Relaxed structures from a DFT study of Li on In's site in InP (F-43m)

They can include metastable forms and reference structures, such as a clean host or a free molecule. Learned potentials proposed many of the starting structures, and made any amorphous part.

A periodic cell (In26LiP27, charge -2), relaxed in r2SCAN+rVV10:
54
Lattice="-8.8286 0 8.8286 0 8.8286 8.8286 -8.8286 8.8286 0" pbc="T T T"
In -5.895 2.962 2.934
P -4.416 4.43 4.414
P -7.363 7.364 4.391
P -10.309 10.306 4.403
In -2.937 2.96 5.889
In -5.892 5.919 5.884
In -8.832 8.837 5.868
P -13.25 10.308 7.347
P -7.348 4.415 7.35
P -10.302 7.356 7.355
P -4.396 7.361 7.361
P -7.357 10.302 7.357
P -10.299 13.267 7.358
In -8.829 5.877 8.828
In -11.787 8.838 8.825
In -5.871 8.835 8.831
In -8.83 11.795 8.828
Li -8.816 17.559 8.843
In -14.768 11.728 8.87
In -11.743 14.754 8.888
P -16.3 10.219 10.183
P -10.254 16.258 10.243
P -10.307 4.416 10.309
P -13.262 7.363 10.295
P -7.354 7.355 10.305
P -10.299 10.301 10.302
P -4.407 10.307 10.309
P -13.253 13.225 10.287
P -7.36 13.27 10.297
In -14.775 8.906 11.708
In -17.614 11.728 11.715
In -8.897 14.758 11.736
In -11.743 17.615 11.738
In -11.772 5.918 11.769
In -8.825 8.836 11.79
In -11.784 11.779 11.789
In -14.708 14.7 11.779
P -13.238 10.27 13.248
P -16.2 13.226 13.233
P -13.241 16.186 13.244
P -10.295 7.361 13.263
P -7.346 10.308 13.254
P -10.28 13.222 13.259
In -14.698 11.78 14.7
In -11.777 14.698 14.707
In -17.594 14.756 14.747
In -14.743 17.615 14.744
In -11.704 8.902 14.782
In -8.871 11.72 14.777
P -13.227 13.222 16.205
P -16.236 16.259 16.236
P -10.173 10.202 16.317
In -11.711 11.721 17.616
In -14.746 14.757 17.591

A periodic cell (In26LiP27), relaxed in r2SCAN+rVV10:
54
Lattice="-8.8286 0 8.8286 0 8.8286 8.8286 -8.8286 8.8286 0" pbc="T T T"
In -2.689 2.84 0.155
In -6.315 8.816 2.518
In -5.853 2.921 2.975
P -7.468 7.368 4.308
P -4.42 4.481 4.409
P -10.327 10.35 4.381
In -3.353 8.639 5.48
In -5.888 6.029 5.8
In -8.877 8.857 5.837
In -5.905 11.744 5.85
In -2.95 2.998 5.874
In -8.679 2.833 6.143
P -7.319 4.621 7.322
P -10.334 7.378 7.324
P -13.273 10.349 7.323
P -7.378 10.284 7.332
P -4.392 7.412 7.391
P -10.298 13.26 7.36
P -9.399 1.477 8.268
In -5.878 3.092 8.734
In -5.809 14.511 8.736
In -8.814 6.025 8.843
In -11.821 8.859 8.779
In -5.874 8.919 8.849
In -8.839 11.766 8.817
In -11.704 14.753 8.88
Li -8.663 16.998 8.988
P -16.631 10.61 9.849
P -13.353 7.374 10.187
P -10.337 4.626 10.34
P -7.319 7.43 10.34
P -10.325 10.284 10.278
P -7.342 13.168 10.316
P -13.247 13.266 10.298
P -4.339 10.267 10.361
P -10.248 16.088 10.416
In -8.917 3.095 11.774
In -5.867 5.919 11.788
In -11.863 6.033 11.767
In -8.811 8.918 11.785
In -11.808 11.74 11.751
In -11.727 17.555 11.804
In -8.921 14.507 11.851
P -13.55 10.262 12.936
P -16.186 13.27 13.238
P -10.273 7.414 13.266
P -7.297 10.267 13.318
P -13.18 16.11 13.303
P -10.283 12.975 13.404
In -11.734 14.589 14.75
In -17.611 14.751 14.777
In -14.682 17.554 14.754
P -13.082 12.979 16.204
P -16.071 16.086 16.23

A periodic cell (In63LiP64, charge -2), relaxed in r2SCAN+rVV10:
128
Lattice="-11.7714 0 11.7714 0 11.7714 11.7714 -11.7714 11.7714 0" pbc="T T T"
P -4.415 4.419 4.414
P -7.359 7.363 4.412
P -10.305 10.301 4.39
P -13.247 13.242 4.391
In -2.933 2.934 5.869
In -5.886 5.894 5.885
In -8.843 8.846 5.869
In -11.776 11.771 5.857
In -5.885 11.774 5.887
In -11.768 17.653 5.883
P -13.245 10.299 7.349
P -10.305 13.239 7.35
P -7.357 4.419 7.356
P -10.294 7.359 7.354
P -4.413 7.363 7.359
P -7.359 10.295 7.357
P -16.188 13.25 7.354
P -13.251 16.187 7.357
In -8.84 5.876 8.839
In -11.777 8.824 8.824
In -5.871 8.845 8.842
In -14.72 11.768 8.822
In -8.826 11.777 8.825
In -17.672 14.706 8.838
In -11.769 14.719 8.823
In -14.702 17.677 8.84
P -10.298 4.394 10.299
P -13.241 7.348 10.302
P -7.355 7.358 10.294
P -16.192 10.299 10.298
P -10.298 10.297 10.299
P -4.392 10.299 10.305
P -19.15 13.242 10.296
P -13.245 13.243 10.297
P -7.351 13.238 10.305
P -16.185 16.188 10.291
P -10.302 16.19 10.301
P -13.241 19.153 10.302
In -11.771 5.857 11.773
In -14.718 8.824 11.767
In -8.824 8.823 11.777
In -17.684 11.771 11.767
In -11.771 11.771 11.771
In -5.859 11.77 11.777
In -20.65 14.663 11.824
In -14.719 14.719 11.774
In -8.824 14.719 11.769
In -17.66 17.653 11.774
In -11.772 17.683 11.771
In -5.882 17.653 11.769
In -14.672 20.641 11.832
Li -11.768 23.508 11.777
P -13.244 4.394 13.245
P -10.3 7.348 13.243
P -16.188 7.359 13.249
P -19.152 10.301 13.238
P -13.243 10.297 13.245
P -7.35 10.298 13.246
P -22.146 13.167 13.166
P -16.192 13.239 13.238
P -10.297 13.243 13.246
P -4.393 13.242 13.247
P -19.131 16.177 13.231
P -13.241 16.191 13.242
P -16.187 19.121 13.235
P -10.302 19.153 13.24
P -13.178 22.135 13.178
P -7.358 16.188 13.251
In -14.703 5.876 14.703
In -17.673 8.846 14.701
In -11.766 8.824 14.72
In -20.65 11.826 14.663
In -14.717 11.776 14.718
In -8.822 11.768 14.722
In -23.489 14.662 14.663
In -17.67 14.712 14.716
In -11.774 14.719 14.72
In -5.871 14.706 14.704
In -20.599 17.638 14.716
In -14.719 17.662 14.72
In -8.842 17.677 14.701
In -17.647 20.591 14.719
In -11.832 20.642 14.671
In -14.671 23.483 14.671
P -13.248 7.358 16.189
P -16.185 10.295 16.185
P -10.297 10.298 16.194
P -19.131 13.228 16.183
P -13.238 13.239 16.193
P -7.355 13.25 16.189
P -22.083 16.177 16.183
P -16.184 16.175 16.186
P -10.292 16.187 16.186
P -19.13 19.12 16.185
P -13.234 19.122 16.188
P -16.186 22.075 16.187
In -20.598 14.712 17.644
In -14.719 20.591 17.647
In -14.701 8.845 17.673
In -11.767 11.77 17.686
In -14.714 14.711 17.672
In -8.839 14.706 17.673
In -17.656 17.649 17.658
In -11.774 17.652 17.661
In -20.595 20.59 17.669
In -17.657 23.537 17.657
P -16.181 13.227 19.134
P -19.128 16.175 19.13
P -13.229 16.176 19.134
P -22.08 19.122 19.128
P -16.182 19.12 19.132
P -19.127 22.075 19.129
P -13.238 10.3 19.153
P -10.296 13.242 19.152
In -17.643 14.711 20.6
In -14.714 17.638 20.601
In -20.594 17.663 20.595
In -23.483 20.642 20.644
In -17.666 20.591 20.596
In -20.643 23.483 20.644
In -14.661 11.825 20.654
In -11.823 14.661 20.654
P -16.181 16.176 22.086
P -19.126 19.122 22.08
P -22.136 22.136 22.137
P -13.163 13.163 22.151
In -14.661 14.661 23.491
In -20.643 20.642 23.483

A periodic cell (In63LiP64), relaxed in r2SCAN+rVV10:
128
Lattice="-11.7714 0 11.7714 0 11.7714 11.7714 -11.7714 11.7714 0" pbc="T T T"
In -9.15 11.738 2.623
In -5.998 8.863 2.877
In -3.045 6.001 2.972
P -10.423 10.292 4.301
P -4.451 4.429 4.393
P -7.41 7.356 4.363
P -13.294 13.249 4.351
In -6.053 11.756 5.72
In -2.98 2.934 5.846
In -5.927 5.901 5.846
In -8.896 8.863 5.775
In -11.835 11.774 5.823
In -8.87 14.668 5.825
In -0.037 5.86 5.851
P -7.381 4.429 7.322
P -10.348 7.391 7.273
P -4.445 7.366 7.329
P -13.283 10.289 7.31
P -7.414 10.291 7.297
P -16.221 13.236 7.323
P -10.348 13.22 7.31
P -13.283 16.169 7.324
In -3.214 11.488 8.559
In -8.801 6.002 8.727
In -5.926 2.933 8.792
In -2.974 5.876 8.799
In -11.809 8.831 8.787
In -5.916 8.844 8.789
In -14.758 11.752 8.786
In -8.877 11.76 8.786
In -11.81 14.693 8.793
In -5.893 14.674 8.842
In -8.841 17.587 8.777
In -11.721 20.54 8.852
In -11.652 2.88 9.037
P -10.25 4.607 10.237
P -13.281 7.366 10.263
P -7.357 7.396 10.283
P -16.235 10.289 10.261
P -10.331 10.29 10.27
P -4.432 10.267 10.347
P -19.193 13.25 10.25
P -13.281 13.218 10.262
P -7.393 13.208 10.275
P -10.329 16.147 10.268
P -16.221 16.169 10.261
P -13.271 19.094 10.273
P -12.425 1.518 11.12
In -8.836 20.467 11.645
In -8.876 3.035 11.661
In -5.922 5.86 11.736
In -14.758 8.831 11.735
In -17.721 11.774 11.709
In -11.804 11.762 11.741
In -14.752 14.693 11.734
In -5.828 17.525 11.75
In -11.798 17.621 11.746
In -11.783 5.956 11.761
In -8.837 8.86 11.757
In -5.897 11.807 11.778
In -8.858 14.689 11.75
In -14.693 20.54 11.824
Li -11.699 22.936 11.844
In -14.507 2.88 11.893
P -22.565 13.48 12.753
P -19.243 10.292 13.122
P -16.272 7.391 13.197
P -10.303 7.399 13.241
P -13.275 10.289 13.213
P -7.349 10.301 13.237
P -16.235 13.22 13.196
P -10.321 13.211 13.224
P -4.378 13.22 13.247
P -13.277 16.147 13.215
P -7.369 16.135 13.229
P -19.174 16.169 13.215
P -16.232 19.067 13.229
P -10.328 19.083 13.217
P -13.306 4.607 13.295
P -13.272 21.982 13.275
In -11.883 3.035 14.67
In -8.856 5.886 14.689
In -11.788 8.86 14.707
In -14.758 11.76 14.668
In -8.836 11.761 14.708
In -17.72 14.668 14.674
In -11.795 14.689 14.687
In -5.886 14.68 14.701
In -14.767 17.587 14.703
In -8.866 17.616 14.679
In -11.899 20.467 14.708
In -17.668 20.567 14.704
In -14.723 23.439 14.695
P -19.351 13.181 15.965
P -16.246 10.291 16.131
P -22.1 16.169 16.143
P -13.261 7.397 16.188
P -10.307 10.301 16.196
P -13.27 13.209 16.152
P -7.359 13.215 16.186
P -16.23 16.101 16.179
P -10.316 16.134 16.175
P -13.285 18.974 16.241
P -19.143 19.094 16.173
P -16.205 22.015 16.196
In -14.755 8.844 17.629
In -11.767 11.807 17.648
In -17.676 17.61 17.64
In -14.735 20.525 17.647
In -20.611 20.567 17.648
In -17.67 23.492 17.646
In -14.704 14.675 17.651
In -8.844 14.68 17.659
In -11.795 17.525 17.717
P -16.286 13.204 19.03
P -13.197 10.266 19.113
P -19.136 16.101 19.087
P -16.185 19.041 19.131
P -22.086 19.067 19.084
P -19.119 22.015 19.111
P -10.297 13.22 19.167
P -13.217 16.014 19.244
In -14.709 17.573 20.607
In -17.669 20.525 20.581
In -20.62 23.439 20.593
P -19.075 18.974 22.03
P -22.04 21.982 22.044
P -16.072 16.014 22.099

A periodic cell (In26LiP27), relaxed in HSE06:
54
Lattice="-8.8286 0 8.8286 0 8.8286 8.8286 -8.8286 8.8286 0" pbc="T T T"
In -6.303 8.82 2.53
In -5.856 2.913 2.974
P -7.465 7.366 4.299
P -4.422 4.475 4.405
P -10.324 10.345 4.383
In -3.373 8.602 5.459
In -5.888 6.024 5.796
In -8.87 8.853 5.837
In -2.952 2.989 5.873
In -5.904 11.747 5.857
In -8.673 2.847 6.147
P -7.309 4.624 7.325
P -10.333 7.376 7.323
P -13.272 10.343 7.329
P -7.381 10.289 7.334
P -4.396 7.403 7.39
P -10.301 13.258 7.356
P -9.4 1.495 8.267
In -5.879 3.087 8.737
In -5.815 14.517 8.733
In -8.815 6.02 8.842
In -11.82 8.853 8.785
In -5.873 8.918 8.846
In -8.836 11.774 8.821
In -11.706 14.746 8.882
In -11.513 2.852 8.99
Li -8.676 17.011 8.976
P -16.628 10.614 9.852
P -13.362 7.372 10.192
P -7.321 7.429 10.337
P -10.323 10.287 10.275
P -7.335 13.174 10.32
P -13.249 13.261 10.3
P -10.333 4.627 10.35
P -4.336 10.272 10.352
P -10.256 16.09 10.412
In -8.916 3.088 11.774
In -11.865 6.029 11.767
In -8.812 8.918 11.785
In -11.8 11.745 11.753
In -8.924 14.514 11.842
In -14.696 14.746 11.79
In -11.727 17.559 11.799
P -13.54 10.271 12.945
P -16.186 13.263 13.237
P -10.271 7.405 13.262
P -7.307 10.271 13.323
P -13.18 16.115 13.301
P -10.276 12.983 13.405
In -11.738 14.589 14.748
In -17.606 14.746 14.777
In -14.685 17.557 14.754
P -13.081 12.984 16.211
P -16.073 16.089 16.226

A periodic cell (In26LiP27, charge -2), relaxed in HSE06:
54
Lattice="-8.8286 0 8.8286 0 8.8286 8.8286 -8.8286 8.8286 0" pbc="T T T"
P -4.415 4.43 4.412
P -7.361 7.364 4.391
P -10.308 10.31 4.398
In -2.938 2.957 5.889
In -5.893 5.915 5.887
In -8.833 8.838 5.865
P -7.35 4.409 7.351
P -10.3 7.356 7.355
P -4.396 7.361 7.359
P -13.255 10.309 7.35
P -7.356 10.301 7.356
P -10.3 13.266 7.357
In -8.829 5.873 8.829
In -11.789 8.837 8.825
In -5.868 8.837 8.832
In -8.829 11.794 8.828
Li -8.817 17.566 8.842
In -14.767 11.731 8.876
In -11.742 14.755 8.887
P -16.289 10.225 10.193
P -10.258 16.252 10.249
P -10.307 4.407 10.308
P -13.264 7.364 10.297
P -7.354 7.355 10.304
P -10.3 10.302 10.303
P -4.401 10.31 10.309
P -13.248 13.228 10.288
P -7.359 13.268 10.298
In -14.773 8.906 11.712
In -17.607 11.73 11.717
In -8.894 14.757 11.736
In -11.744 17.613 11.74
In -11.768 5.917 11.766
In -8.825 8.836 11.791
In -11.785 11.779 11.79
In -5.896 11.786 11.764
In -14.708 14.698 11.779
P -13.239 10.27 13.247
P -16.198 13.228 13.237
P -13.241 16.183 13.244
P -10.297 7.362 13.266
P -7.349 10.308 13.259
P -10.281 13.227 13.254
In -14.697 11.779 14.7
In -11.777 14.696 14.708
In -17.596 14.756 14.747
In -14.742 17.613 14.743
In -11.709 8.903 14.779
In -8.878 11.723 14.774
P -13.231 13.226 16.203
P -16.231 16.253 16.231
P -10.184 10.209 16.304
In -11.714 11.723 17.608
In -14.746 14.757 17.593

A periodic cell (In26LiP27, charge -1, net moment 1 μB), relaxed in HSE06:
54
Lattice="-8.8286 0 8.8286 0 8.8286 8.8286 -8.8286 8.8286 0" pbc="T T T"
In -5.892 2.962 2.938
P -4.42 4.433 4.408
P -7.356 7.365 4.394
P -10.303 10.315 4.399
In -2.949 2.966 5.879
In -5.898 5.913 5.887
In -8.831 8.841 5.863
P -4.404 7.365 7.349
P -7.358 4.409 7.352
P -10.301 7.367 7.354
P -13.257 10.314 7.355
P -7.36 10.304 7.353
P -10.306 13.258 7.35
In -8.833 5.884 8.825
In -11.791 8.841 8.826
In -5.874 8.841 8.823
In -8.834 11.794 8.824
Li -8.814 17.6 8.839
In -14.77 11.748 8.875
In -11.758 14.751 8.86
P -16.275 10.226 10.208
P -10.303 4.407 10.302
P -13.262 7.367 10.302
P -7.361 7.365 10.297
P -10.304 10.304 10.298
P -4.406 10.315 10.294
P -13.251 13.235 10.293
P -7.359 13.259 10.298
P -10.277 16.214 10.267
In -2.919 8.832 11.737
In -14.765 8.908 11.721
In -17.606 11.746 11.715
In -8.873 14.751 11.75
In -11.768 5.914 11.76
In -5.888 5.889 11.768
In -8.834 8.841 11.785
In -11.786 11.782 11.785
P -13.242 10.282 13.243
P -16.191 13.236 13.234
P -13.244 16.188 13.241
P -10.308 7.364 13.255
P -7.363 10.315 13.253
P -10.294 13.234 13.251
In -5.919 8.831 14.739
In -14.702 11.781 14.699
In -11.774 14.714 14.712
In -17.623 14.752 14.727
In -11.724 8.903 14.762
In -8.886 11.74 14.771
P -13.235 13.233 16.191
P -16.217 16.214 16.211
P -10.206 10.211 16.28
In -11.715 11.742 17.602
In -14.735 14.751 17.616

A periodic cell (In26LiP27), relaxed in DD-RSH-CAM:
54
Lattice="-8.8286 0 8.8286 0 8.8286 8.8286 -8.8286 8.8286 0" pbc="T T T"
In -6.313 8.824 2.521
In -5.856 2.914 2.974
P -7.464 7.368 4.295
P -4.423 4.476 4.405
P -10.323 10.346 4.381
In -3.361 8.627 5.471
In -5.885 6.03 5.796
In -8.87 8.852 5.835
In -2.953 2.989 5.873
In -5.902 11.745 5.855
In -8.677 2.839 6.152
P -7.31 4.625 7.321
P -10.334 7.377 7.323
P -13.274 10.344 7.329
P -7.382 10.29 7.333
P -4.389 7.408 7.392
P -10.301 13.258 7.356
P -9.406 1.473 8.261
In -5.882 3.087 8.738
In -5.811 14.513 8.731
In -8.815 6.02 8.843
In -11.822 8.852 8.785
In -5.873 8.919 8.845
In -8.836 11.775 8.821
In -11.703 14.748 8.883
In -11.508 2.845 8.987
Li -8.674 17.003 8.978
P -16.637 10.61 9.842
P -13.366 7.374 10.193
P -10.337 4.629 10.349
P -7.32 7.43 10.338
P -10.325 10.288 10.274
P -7.336 13.178 10.32
P -13.247 13.262 10.3
P -4.336 10.273 10.35
P -10.251 16.093 10.414
In -8.914 3.088 11.77
In -11.865 6.034 11.77
In -8.814 8.918 11.786
In -11.802 11.743 11.755
In -8.925 14.51 11.847
In -14.695 14.745 11.791
In -11.728 17.561 11.799
P -13.548 10.269 12.938
P -16.186 13.263 13.238
P -10.27 7.41 13.269
P -7.308 10.273 13.323
P -13.179 16.115 13.303
P -10.277 12.975 13.41
In -11.737 14.586 14.749
In -17.605 14.748 14.78
In -14.685 17.558 14.753
P -13.076 12.976 16.211
P -16.071 16.092 16.23

A periodic cell (In26LiP27, charge -2), relaxed in DD-RSH-CAM:
54
Lattice="-8.8286 0 8.8286 0 8.8286 8.8286 -8.8286 8.8286 0" pbc="T T T"
In -5.895 2.962 2.934
P -4.416 4.43 4.414
P -7.363 7.364 4.391
P -10.309 10.306 4.403
In -2.937 2.96 5.889
In -5.892 5.919 5.884
In -8.832 8.837 5.868
P -13.25 10.308 7.347
P -7.348 4.415 7.35
P -10.302 7.356 7.355
P -4.396 7.361 7.361
P -7.357 10.302 7.357
P -10.299 13.267 7.358
In -8.829 5.877 8.828
In -11.787 8.838 8.825
In -5.871 8.835 8.831
In -8.83 11.795 8.828
Li -8.816 17.559 8.843
In -14.768 11.728 8.87
In -11.743 14.754 8.888
P -16.3 10.219 10.183
P -10.254 16.258 10.243
P -10.307 4.416 10.309
P -13.262 7.363 10.295
P -7.354 7.355 10.305
P -10.299 10.301 10.302
P -4.407 10.307 10.309
P -13.253 13.225 10.287
P -7.36 13.27 10.297
In -14.775 8.906 11.708
In -17.614 11.728 11.715
In -8.897 14.758 11.736
In -11.743 17.615 11.738
In -11.772 5.918 11.769
In -8.825 8.836 11.79
In -11.784 11.779 11.789
In -14.708 14.7 11.779
P -13.238 10.27 13.248
P -16.2 13.226 13.233
P -13.241 16.186 13.244
P -10.295 7.361 13.263
P -7.346 10.308 13.254
P -10.28 13.222 13.259
In -14.698 11.78 14.7
In -11.777 14.698 14.707
In -17.594 14.756 14.747
In -14.743 17.615 14.744
In -11.704 8.902 14.782
In -8.871 11.72 14.777
P -13.227 13.222 16.205
P -16.236 16.259 16.236
P -10.173 10.202 16.317
In -11.711 11.721 17.616
In -14.746 14.757 17.591

A periodic cell (In26LiP27, charge -1, net moment 1 μB), relaxed in DD-RSH-CAM:
54
Lattice="-8.8286 0 8.8286 0 8.8286 8.8286 -8.8286 8.8286 0" pbc="T T T"
In -5.893 2.965 2.937
P -4.42 4.434 4.407
P -7.358 7.366 4.392
P -10.304 10.317 4.399
In -2.948 2.967 5.879
In -5.898 5.916 5.885
In -8.832 8.842 5.864
P -4.403 7.365 7.35
P -7.357 4.41 7.351
P -10.301 7.367 7.354
P -13.256 10.315 7.355
P -7.36 10.306 7.352
P -10.306 13.261 7.351
In -8.833 5.885 8.825
In -11.791 8.841 8.826
In -5.874 8.841 8.823
In -8.834 11.795 8.823
Li -8.812 17.588 8.841
In -14.773 11.744 8.875
In -11.757 14.752 8.862
P -16.288 10.216 10.195
P -10.304 4.409 10.302
P -13.263 7.367 10.3
P -7.36 7.366 10.297
P -10.304 10.306 10.299
P -4.407 10.316 10.294
P -13.253 13.233 10.292
P -7.36 13.262 10.297
P -10.272 16.224 10.26
In -2.918 8.831 11.736
In -14.769 8.91 11.717
In -17.606 11.743 11.711
In -8.876 14.752 11.748
In -11.77 5.916 11.761
In -5.887 5.889 11.769
In -8.834 8.841 11.785
In -11.786 11.782 11.786
P -13.242 10.278 13.244
P -16.193 13.234 13.232
P -13.244 16.191 13.241
P -10.306 7.365 13.256
P -7.362 10.316 13.253
P -10.292 13.232 13.254
In -5.919 8.83 14.74
In -14.7 11.782 14.699
In -11.775 14.714 14.711
In -17.62 14.753 14.729
In -11.719 8.904 14.767
In -8.886 11.736 14.776
P -13.232 13.231 16.194
P -16.223 16.224 16.217
P -10.191 10.198 16.296
In -11.711 11.737 17.603
In -14.736 14.751 17.613
